Relaxed structures: Ca2TiSnO6

In Ca2TiSnO6, every Ca atom was replaced by Sr or Pb. Each began in the structure of Ca2TiSnO6, and the atoms and the lattice relaxed within its symmetry.

Pb2TiSnO6 (P4/mmm), held on the lattice of Ca2TiSnO6, relaxed in PBE:
{"group": "P4/mmm", "cell": {"a": 3.983, "c": 7.928}, "sites": [["O", "2e", 0, 0.5, 0.5], ["O", "2f", 0, 0.5, 0], ["O", "2g", 0, 0, 0.2591], ["Pb", "2h", 0.5, 0.5, 0.2594], ["Sn", "1a", 0, 0, 0], ["Ti", "1b", 0, 0, 0.5]]}
